Relaxed structures: Y2CuO4

Films of Y2CuO4 with (110) faces were cut to different thicknesses. Each has the bulk's composition, and bare surfaces. Indices refer to the conventional cell of the ordered crystal (Cmce). The in-plane lattice was held at the bulk's, and all atoms relaxed.

The (110) surface of Y2CuO4 (Cmce), 4.9 Å film, relaxed in r2SCAN:
14
Lattice="5.4438 0 0 0 6.4791 0 0 0 17.5047" pbc="T T F"
O 1.614 4.436 6.736
Y 2.704 2.466 6.785
O 4 0.964 7.51
O 1.33 1.185 7.533
Cu 0.203 4.007 7.753
O 3.872 3.832 8.141
Y 2.608 5.946 8.267
Y 5.33 1.29 9.238
O 1.151 3.404 9.364
Cu 2.925 3.229 9.752
O 4.052 6.05 9.972
O 1.278 6.271 9.994
Y 5.426 4.769 10.72
O 4.335 2.799 10.769

The (110) surface of Y2CuO4 (Cmce), 4.9 Å film, relaxed in PBEsol:
14
Lattice="5.4173 0 0 0 6.4443 0 0 0 17.5047" pbc="T T F"
O 1.612 4.425 6.741
Y 2.685 2.458 6.802
O 3.982 0.966 7.516
O 1.318 1.17 7.538
Cu 0.208 3.986 7.761
O 3.851 3.828 8.132
Y 2.595 5.918 8.268
Y 5.303 1.278 9.237
O 1.143 3.368 9.373
Cu 2.917 3.211 9.744
O 4.027 6.026 9.967
O 1.273 6.23 9.988
Y 5.394 4.739 10.703
O 4.321 2.771 10.763

The (110) surface of Y2CuO4 (Cmce), 7.4 Å film, relaxed in r2SCAN:
21
Lattice="5.4438 0 0 0 6.4791 0 0 0 19.9628" pbc="T T F"
O 1.43 4.486 6.708
Y 2.493 2.526 6.948
O 1.218 1.021 7.418
O 3.881 0.988 7.488
Cu 5.426 4.117 7.712
Y 2.568 5.896 8.205
O 3.732 3.751 8.41
Y 5.321 1.332 9.084
O 1.124 3.404 9.093
Cu 2.722 3.045 9.981
O 4.081 6.191 9.991
O 1.363 6.379 9.972
O 4.32 2.687 10.869
Y 0.123 4.759 10.879
O 1.711 2.339 11.553
Y 2.876 0.195 11.758
Cu 0.018 1.974 12.25
O 1.563 5.102 12.475
O 4.226 5.07 12.545
Y 2.951 3.564 13.014
O 4.014 1.605 13.255

The (110) surface of Y2CuO4 (Cmce), 7.4 Å film, relaxed in PBEsol:
21
Lattice="5.4173 0 0 0 6.4443 0 0 0 19.9628" pbc="T T F"
O 1.404 4.481 6.724
Y 2.444 2.525 6.99
O 1.186 1 7.427
O 3.842 1.005 7.512
Cu 5.38 4.105 7.728
Y 2.546 5.874 8.216
O 3.695 3.752 8.417
Y 5.287 1.324 9.093
O 1.115 3.367 9.089
Cu 2.709 3.029 9.981
O 4.061 6.153 9.987
O 1.356 6.349 9.976
O 4.303 2.691 10.874
Y 0.131 4.734 10.869
O 1.722 2.306 11.546
Y 2.871 0.184 11.747
Cu 0.038 1.953 12.235
O 1.575 5.053 12.45
O 4.231 5.058 12.536
Y 2.973 3.533 12.973
O 4.013 1.577 13.238

The (110) surface of Y2CuO4 (Cmce), 9.8 Å film, relaxed in r2SCAN:
28
Lattice="5.4438 0 0 0 6.4791 0 0 0 22.4208" pbc="T T F"
O 1.547 4.459 6.668
Y 2.61 2.524 6.985
O 3.965 0.924 7.433
O 1.307 1.032 7.42
Cu 0.103 4.09 7.675
Y 2.611 5.866 8.158
O 3.901 3.698 8.476
Y 5.356 1.329 9.041
O 1.29 3.41 9.089
O 1.322 6.31 9.916
O 4.037 6.211 9.96
Cu 2.822 3.023 10.079
Y 0.003 4.714 10.771
O 4.51 2.552 10.902
O 1.788 2.394 11.519
Y 2.725 0.232 11.65
Cu 0.101 1.923 12.342
O 4.044 5.115 12.505
O 1.315 5.214 12.46
O 4.012 1.537 13.332
Y 2.634 3.617 13.379
O 1.179 1.248 13.944
Y 5.333 5.559 14.263
Cu 2.825 0.856 14.746
O 4.029 3.914 15.001
O 1.243 4.022 14.988
Y 5.332 2.422 15.436
O 4.269 0.487 15.753

The (110) surface of Y2CuO4 (Cmce), 9.8 Å film, relaxed in PBEsol:
28
Lattice="5.4173 0 0 0 6.4443 0 0 0 22.4208" pbc="T T F"
O 1.531 4.447 6.691
Y 2.578 2.518 7.031
O 1.289 1.011 7.433
O 3.938 0.931 7.459
Cu 0.096 4.073 7.701
Y 2.598 5.84 8.177
O 3.873 3.695 8.493
Y 5.332 1.318 9.052
O 1.292 3.376 9.097
O 1.321 6.277 9.925
O 4.021 6.181 9.969
Cu 2.824 3.004 10.09
Y 0.007 4.695 10.771
O 4.511 2.547 10.892
O 1.802 2.372 11.528
Y 2.715 0.225 11.65
Cu 0.116 1.916 12.331
O 4.03 5.087 12.496
O 1.312 5.183 12.452
O 4.001 1.544 13.324
Y 2.623 3.601 13.369
O 1.165 1.224 13.928
Y 5.307 5.524 14.244
Cu 2.805 0.847 14.72
O 3.998 3.909 14.988
O 1.23 3.988 14.962
Y 5.287 2.402 15.389
O 4.239 0.472 15.73

The (110) surface of Y2CuO4 (Cmce), 12.3 Å film, relaxed in r2SCAN:
35
Lattice="5.4438 0 0 0 6.4791 0 0 0 24.8788" pbc="T T F"
O 1.503 4.445 6.637
Y 2.559 2.506 6.972
O 3.919 0.914 7.426
O 1.254 1.015 7.412
Cu 0.052 4.075 7.635
Y 2.568 5.849 8.131
O 3.855 3.681 8.451
Y 5.309 1.315 9.044
O 1.22 3.383 9.059
O 4.007 6.171 9.928
O 1.284 6.289 9.89
Cu 2.748 3.005 10.064
Y 5.43 4.665 10.726
O 4.384 2.518 10.955
O 1.662 2.383 11.5
Y 2.712 0.233 11.604
Cu 0 1.901 12.439
O 1.357 5.163 12.404
O 4.087 5.117 12.475
Y 2.732 3.568 13.274
O 3.781 1.419 13.379
O 1.059 1.284 13.923
Y 0.014 5.616 14.153
Cu 2.695 0.797 14.815
O 4.16 3.992 14.989
O 1.437 4.109 14.95
O 4.224 0.419 15.82
Y 0.135 2.487 15.835
O 1.589 0.12 16.428
Y 2.876 4.432 16.748
Cu 5.392 6.206 17.244
O 4.19 2.787 17.467
O 1.525 2.887 17.453
Y 2.885 1.295 17.907
O 3.941 5.836 18.242

The (110) surface of Y2CuO4 (Cmce), 12.3 Å film, relaxed in PBEsol:
35
Lattice="5.4173 0 0 0 6.4443 0 0 0 24.8788" pbc="T T F"
O 1.476 4.431 6.668
Y 2.52 2.499 7.021
O 1.228 0.994 7.431
O 3.885 0.92 7.457
Cu 0.035 4.054 7.67
Y 2.547 5.821 8.155
O 3.814 3.676 8.474
Y 5.276 1.302 9.062
O 1.209 3.348 9.079
O 3.986 6.135 9.94
O 1.276 6.254 9.904
Cu 2.741 2.986 10.082
Y 5.403 4.642 10.735
O 4.379 2.508 10.952
O 1.667 2.361 11.52
Y 2.697 0.226 11.606
Cu 0 1.891 12.439
O 1.349 5.133 12.404
O 4.068 5.092 12.475
Y 2.72 3.556 13.273
O 3.751 1.42 13.359
O 1.038 1.273 13.927
Y 0.015 5.584 14.144
Cu 2.676 0.795 14.797
O 1.432 4.091 14.938
O 4.142 3.972 14.975
O 4.208 0.433 15.8
Y 0.141 2.479 15.817
O 1.604 0.105 16.405
Y 2.87 4.405 16.724
Cu 5.383 6.172 17.209
O 4.189 2.787 17.448
O 1.533 2.861 17.422
Y 2.897 1.282 17.858
O 3.941 5.795 18.21
